Relaxed structures: SnSiO4

In SnSiO4, every Sn atom was replaced by Ge or Hf. Each began in the structure of SnSiO4, and the atoms and the lattice relaxed within its symmetry.

GeSiO4 (C2), relaxed in PBEsol (VASP):
{"group": "C2", "cell": {"a": 4.986, "b": 8.91, "c": 8.454, "beta": 91.39}, "sites": [["Ge", "4c", 0.0983, 0.3354, 0.6936], ["O", "2a", 0, 0.6564, 0], ["O", "2b", 0, 0.3706, 0.5], ["O", "4c", 0.1546, 0.6971, 0.3008], ["O", "4c", 0.1717, 0.2905, 0.1886], ["O", "4c", 0.2328, 0.5023, 0.7688], ["Si", "4c", 0.0986, 0.6612, 0.8199]]}

HfSiO4 (P312), relaxed in PBEsol (VASP):
{"group": "P312", "cell": {"a": 5.811, "c": 9.415}, "sites": [["Hf", "2i", "2/3", "1/3", 0.295], ["O", "1a", 0, 0, 0], ["O", "1f", "2/3", "1/3", 0.5], ["O", "6l", 0.3048, 0.1516, 0.7711], ["Si", "2g", 0, 0, 0.1716]]}

GeSiO4 (C2), held on the lattice of SnSiO4, relaxed in PBEsol (VASP):
{"group": "C2", "cell": {"a": 5.252, "b": 9.311, "c": 8.908, "beta": 90.85}, "sites": [["Ge", "4c", 0.0131, 0.3343, 0.3078], ["O", "2a", 0, 0.6888, 0], ["O", "2b", 0, 0.3697, 0.5], ["O", "4c", 0.049, 0.4963, 0.7843], ["O", "4c", 0.1842, 0.7722, 0.7356], ["O", "4c", 0.2016, 0.2031, 0.7534], ["Si", "4c", 0.0139, 0.6648, 0.1812]]}
